Crystal record: Ge2Pb3ZnO6 (P4mm)

Ge2Pb3ZnO6 was modelled from Cd2Sn3ZnO6 (P4mm; itself made from SnO by substitution) by replacing Cd by Ge, then replacing Sn by Pb.

How was it computed?
We optimised the atoms and lattice with plane-wave r2SCAN+rVV10 in our DFT code, keeping the symmetry. We then ran the hybrid HSE06 (our DFT code) on the result. For comparison we relaxed it with rVV10 (our DFT code).

Computing times, on virtual CPUs of a shared Intel Xeon server
Method | k-points | One run
r2SCAN+rVV10 (our DFT code) | 8×8×2 | 4 min on 1 CPU
r2SCAN+rVV10 (VASP) | 8×8×2 | not given
rVV10 (our DFT code) | 8×8×2 | 62 s on 1 CPU
r2SCAN+rVV10 (our DFT code, second run) | 8×8×2 | 97 s on 1 CPU
TASK (VASP) | 8×8×2 | not given
RS-DDH (our DFT code) | 4×4×1 | 1.8 min on 1 CPU
HSE06 (our DFT code) | 8×8×2 | 2.3 min on 4 CPUs
One run is the wall time to compute the 12-atom cell from scratch, at fixed geometry with those k-points, plus any analysis of its bands, orbitals and charges, which differs between methods. One run of RS-DDH (our DFT code) leaves out the run for its permittivity.

A machine-learned potential finds that this structure, once disturbed, distorts and gains at least 109 meV per atom. Spin-orbit coupling is left out of the properties listed below, though the crystal holds Pb.

Where are the atoms?
The crystal is tetragonal (P4mm). Its primitive cell in fractional coordinates:
a, b, c = 3.811, 3.811, 13.854 Å; α, β, γ = 90°, 90°, 90°
O 0.5 0 0.0162
O 0 0.5 0.0162
O 0.5 0 0.3499
O 0 0.5 0.3499
O 0.5 0 0.6366
O 0 0.5 0.6366
Zn 0.5 0.5 0.596
Ge 0 0 0.081
Ge 0 0 0.4157
Pb 0.5 0.5 0.2558
Pb 0 0 0.7238
Pb 0.5 0.5 0.9224

What is known of its stability?
At 0 K, rVV10 finds a vibration that is very soft or unstable.

What does the calculation predict?
Property | r2SCAN+rVV10 | HSE06 | rVV10
Band gap (eV) | 1.34 | 1.93 | 1.17
Formation energy (eV/atom) | −1.160 | n/a | −1.171
Volume per atom (Å³) | 16.77 | n/a | 17.74
Harmonic-mean electron mass (m_e) | 0.469 | 0.461 | n/a
Harmonic-mean hole mass (m_e) | 0.88 | 1.88 | n/a

In r2SCAN+rVV10 the gap is direct; the valence edge is mainly O p and Zn d.